Relaxed structures: Sc2MnNiO6

Films of Sc2MnNiO6 with (010) faces were cut to different thicknesses. Each has the bulk's composition, and bare surfaces. The in-plane lattice was held at the bulk's, and all atoms relaxed.

Sc2MnNiO6 (P21/c), spin-polarized, not the ground state, relaxed in HSE06:
{"group": "P2_1/c", "cell": {"a": 4.988, "b": 5.323, "c": 8.842, "beta": 123.48}, "sites": [["Mn", "2d", 0.5, 0, 0.5], ["Ni", "2a", 0, 0, 0], ["O", "4e", 0.133, 0.6822, 0.9363], ["O", "4e", 0.2476, 0.2042, 0.923], ["O", "4e", 0.4009, 0.5604, 0.7624], ["Sc", "4e", 0.2178, 0.5738, 0.2452]]}

The (010) surface of Sc2MnNiO6 (P21/c), 5.3 Å film, spin-polarized, not the ground state, relaxed in HSE06:
20
Lattice="4.9875 0.0106 0 -0.1273 7.3767 0 0 0 17.8032" pbc="T T F"
O 1.41 3.683 6.518
O 1.854 0.179 6.872
O 4.39 1.913 7.184
Sc 2.166 5.606 7.338
Sc 2.4 2.057 7.538
Mn 0.001 3.611 7.637
Ni 0.116 0.111 7.784
O 0.409 5.426 8.116
O 3.272 4.012 8.166
O 3.358 6.639 8.813
O 0.928 2.945 8.99
O 0.842 0.318 9.637
O 2.967 1.743 9.687
Ni 2.546 3.805 10.019
Mn 2.432 7.305 10.166
Sc 4.831 5.751 10.265
Sc 4.723 1.923 10.465
O 1.833 5.597 10.619
O 4.284 3.872 10.931
O 3.841 7.377 11.285

The (010) surface of Sc2MnNiO6 (P21/c), 5.3 Å film, spin-polarized, not the ground state, relaxed in PBEsol:
20
Lattice="4.951 -0.0003 0 -0.1421 7.2747 0 0 0 17.8032" pbc="T T F"
O 1.43 3.619 6.53
O 1.804 0.182 6.819
O 4.356 1.832 7.222
Sc 2.15 5.53 7.315
Sc 2.353 2.006 7.581
Mn -0.004 3.556 7.645
Ni 0.125 0.088 7.772
O 0.385 5.385 8.088
O 3.239 3.953 8.218
O 3.325 6.584 8.762
O 0.921 2.947 9.041
O 0.835 0.316 9.585
O 2.932 1.747 9.716
Ni 2.529 3.725 10.032
Sc 4.758 5.643 10.222
Mn 2.401 7.193 10.158
Sc 4.696 1.893 10.488
O 1.809 5.47 10.581
O 4.209 3.819 10.985
O 3.835 7.256 11.274

The (010) surface of Sc2MnNiO6 (P21/c), 5.3 Å film, spin-polarized, not the ground state, relaxed in r2SCAN:
20
Lattice="4.9852 0.0083 0 -0.1305 7.3437 0 0 0 17.8032" pbc="T T F"
O 1.426 3.658 6.515
O 1.834 0.183 6.844
O 4.387 1.882 7.195
Sc 2.172 5.582 7.314
Sc 2.388 2.036 7.551
Mn 0.001 3.594 7.639
Ni 0.113 0.097 7.777
O 0.407 5.42 8.099
O 3.271 3.997 8.194
O 3.354 6.63 8.787
O 0.927 2.954 9.017
O 0.844 0.321 9.61
O 2.965 1.753 9.704
Ni 2.54 3.773 10.026
Mn 2.428 7.27 10.164
Sc 4.815 5.712 10.252
Sc 4.729 1.915 10.489
O 1.83 5.549 10.608
O 4.261 3.859 10.959
O 3.853 7.334 11.288

The (010) surface of Sc2MnNiO6 (P21/c), 8.0 Å film, spin-polarized, not the ground state, relaxed in HSE06:
30
Lattice="4.9875 0.0106 0 -0.1273 7.3767 0 0 0 20.4683" pbc="T T F"
O 1.946 0.142 6.71
O 1.629 3.479 6.775
O 4.396 1.961 7.228
Sc 2.321 5.609 7.376
Ni 0.145 0.126 7.522
Mn 0.082 3.583 7.683
Sc 2.463 1.801 7.771
O 0.419 5.481 7.774
O 3.469 4.202 8.542
O 3.327 6.841 8.701
O 0.828 3.129 9.218
O 0.95 0.408 9.284
Sc 4.739 5.651 9.808
O 3.14 1.765 9.918
Mn 2.494 0.005 10.234
Ni 2.43 3.694 10.234
O 1.72 5.622 10.551
Sc 0.122 1.736 10.661
O 3.91 6.979 11.184
O 4.032 4.259 11.251
O 1.533 0.546 11.767
O 1.392 3.185 11.926
O 4.441 1.907 12.695
Sc 2.397 5.586 12.697
Mn 4.778 3.805 12.786
Ni 4.715 7.262 12.946
Sc 2.539 1.779 13.092
O 0.464 5.426 13.24
O 3.231 3.908 13.693
O 2.914 7.245 13.758

The (010) surface of Sc2MnNiO6 (P21/c), 8.0 Å film, spin-polarized, not the ground state, relaxed in PBEsol:
30
Lattice="4.951 -0.0003 0 -0.1421 7.2747 0 0 0 20.4683" pbc="T T F"
O 1.898 0.154 6.703
O 1.635 3.451 6.764
O 4.36 1.881 7.228
Sc 2.292 5.526 7.345
Ni 0.14 0.118 7.544
Mn 0.073 3.532 7.66
O 0.38 5.438 7.741
Sc 2.427 1.776 7.809
O 3.413 4.124 8.567
O 3.283 6.757 8.691
O 0.835 3.154 9.25
O 0.927 0.432 9.275
Sc 4.681 5.515 9.783
O 3.122 1.768 9.932
Mn 2.476 0 10.234
Ni 2.404 3.637 10.234
O 1.687 5.506 10.536
Sc 0.128 1.76 10.686
O 3.974 4.121 11.219
O 3.882 6.842 11.193
O 1.526 0.517 11.778
O 1.395 3.15 11.902
O 4.429 1.836 12.728
Sc 2.381 5.498 12.659
Mn 4.736 3.743 12.808
Ni 4.669 7.156 12.924
Sc 2.517 1.748 13.123
O 0.449 5.393 13.24
O 3.173 3.824 13.704
O 2.911 7.121 13.766

The (010) surface of Sc2MnNiO6 (P21/c), 8.0 Å film, spin-polarized, not the ground state, relaxed in r2SCAN:
30
Lattice="4.9852 0.0083 0 -0.1305 7.3437 0 0 0 20.4683" pbc="T T F"
O 1.926 0.148 6.696
O 1.64 3.47 6.76
O 4.393 1.929 7.226
Sc 2.317 5.581 7.348
Ni 0.137 0.118 7.528
Mn 0.077 3.567 7.665
O 0.403 5.475 7.748
Sc 2.452 1.789 7.783
O 3.454 4.176 8.554
O 3.322 6.82 8.689
O 0.838 3.158 9.231
O 0.947 0.431 9.272
Sc 4.727 5.594 9.797
O 3.143 1.775 9.932
Mn 2.493 0.004 10.234
Ni 2.427 3.676 10.234
O 1.712 5.577 10.536
Sc 0.128 1.758 10.671
O 4.017 4.194 11.237
O 3.908 6.921 11.196
O 1.533 0.532 11.78
O 1.401 3.176 11.914
O 4.452 1.877 12.721
Sc 2.402 5.563 12.686
Mn 4.778 3.785 12.803
Ni 4.718 7.234 12.941
Sc 2.538 1.77 13.121
O 0.462 5.423 13.242
O 3.215 3.881 13.708
O 2.928 7.203 13.772

The (010) surface of Sc2MnNiO6 (P21/c), 10.7 Å film, spin-polarized, not the ground state, relaxed in HSE06:
40
Lattice="4.9875 0.0106 0 -0.1273 7.3767 0 0 0 23.1334" pbc="T T F"
O 1.911 0.09 6.683
O 1.591 3.431 6.829
O 4.38 1.942 7.236
Sc 2.278 5.586 7.398
Ni 0.113 0.095 7.546
Sc 2.446 1.716 7.737
Mn 0.04 3.569 7.704
O 0.37 5.471 7.773
O 3.416 4.208 8.537
O 3.304 6.85 8.704
O 0.957 0.528 9.262
O 0.691 3.271 9.32
Sc 4.671 5.564 9.83
O 3.132 1.777 9.863
Mn 2.47 0.054 10.23
Ni 2.422 3.663 10.199
O 1.676 5.651 10.482
Sc 0.046 1.781 10.684
O 3.856 6.946 11.219
O 3.973 4.293 11.35
O 1.543 0.599 11.783
O 1.426 3.252 11.915
Sc 2.476 5.475 12.449
O 4.233 1.968 12.652
Mn 4.9 3.748 12.904
Ni 4.852 7.357 12.935
Sc 2.241 1.87 13.303
O 0.575 5.46 13.271
O 3.121 6.965 13.814
O 3.387 4.222 13.871
O 0.874 3.156 14.429
O 0.986 0.514 14.597
O 2.927 1.788 15.361
Sc 4.876 5.409 15.397
Mn 2.47 7.262 15.43
Ni 2.543 3.789 15.588
Sc 4.835 1.903 15.735
O 1.822 5.625 15.898
O 4.021 7.125 16.305
O 4.341 3.783 16.451

The (010) surface of Sc2MnNiO6 (P21/c), 10.7 Å film, spin-polarized, not the ground state, relaxed in PBEsol:
40
Lattice="4.951 -0.0003 0 -0.1421 7.2747 0 0 0 23.1334" pbc="T T F"
O 1.86 0.149 6.71
O 1.605 3.458 6.765
O 4.338 1.879 7.214
Sc 2.251 5.524 7.36
Ni 0.109 0.117 7.571
Mn 0.039 3.533 7.661
Sc 2.406 1.779 7.773
O 0.34 5.438 7.753
O 3.381 4.118 8.556
O 3.251 6.753 8.705
O 0.873 0.433 9.315
O 0.777 3.162 9.265
Sc 4.628 5.493 9.803
O 3.098 1.761 9.878
Mn 2.446 0.023 10.239
Ni 2.399 3.598 10.207
O 1.658 5.503 10.474
Sc 0.049 1.768 10.702
O 3.826 6.815 11.247
O 3.945 4.167 11.305
O 1.541 0.53 11.828
O 1.421 3.178 11.886
Sc 2.453 5.405 12.431
O 4.205 1.866 12.659
Mn 4.85 3.66 12.895
Ni 4.804 7.235 12.927
Sc 2.223 1.856 13.33
O 0.551 5.398 13.256
O 3.277 4.07 13.818
O 3.181 6.799 13.868
O 0.846 3.116 14.429
O 0.977 0.481 14.577
O 2.887 1.8 15.381
Sc 4.811 5.416 15.361
Mn 2.444 7.17 15.473
Ni 2.514 3.754 15.563
Sc 4.798 1.886 15.773
O 1.791 5.516 15.92
O 4.265 3.786 16.424
O 4.009 7.095 16.369

The (010) surface of Sc2MnNiO6 (P21/c), 10.7 Å film, spin-polarized, not the ground state, relaxed in r2SCAN:
40
Lattice="4.9852 0.0083 0 -0.1305 7.3437 0 0 0 23.1334" pbc="T T F"
O 1.889 0.124 6.687
O 1.602 3.453 6.777
O 4.372 1.918 7.216
Sc 2.276 5.57 7.361
Ni 0.105 0.104 7.55
Sc 2.432 1.757 7.744
Mn 0.039 3.56 7.672
O 0.361 5.469 7.754
O 3.41 4.171 8.536
O 3.295 6.818 8.694
O 0.92 0.484 9.281
O 0.742 3.224 9.28
Sc 4.673 5.545 9.816
O 3.125 1.777 9.87
Mn 2.467 0.041 10.23
Ni 2.421 3.643 10.197
O 1.679 5.589 10.473
Sc 0.048 1.782 10.689
O 3.859 6.9 11.234
O 3.977 4.239 11.323
O 1.549 0.563 11.811
O 1.432 3.224 11.899
Sc 2.476 5.458 12.444
O 4.237 1.922 12.66
Mn 4.895 3.716 12.903
Ni 4.848 7.319 12.937
Sc 2.245 1.869 13.318
O 0.567 5.445 13.264
O 3.348 4.16 13.852
O 3.169 6.9 13.853
O 0.868 3.142 14.439
O 0.983 0.495 14.598
O 2.919 1.801 15.379
Sc 4.859 5.433 15.389
Mn 2.466 7.236 15.462
Ni 2.532 3.78 15.583
Sc 4.833 1.902 15.772
O 1.814 5.585 15.918
O 4.316 3.8 16.447
O 4.029 7.129 16.356
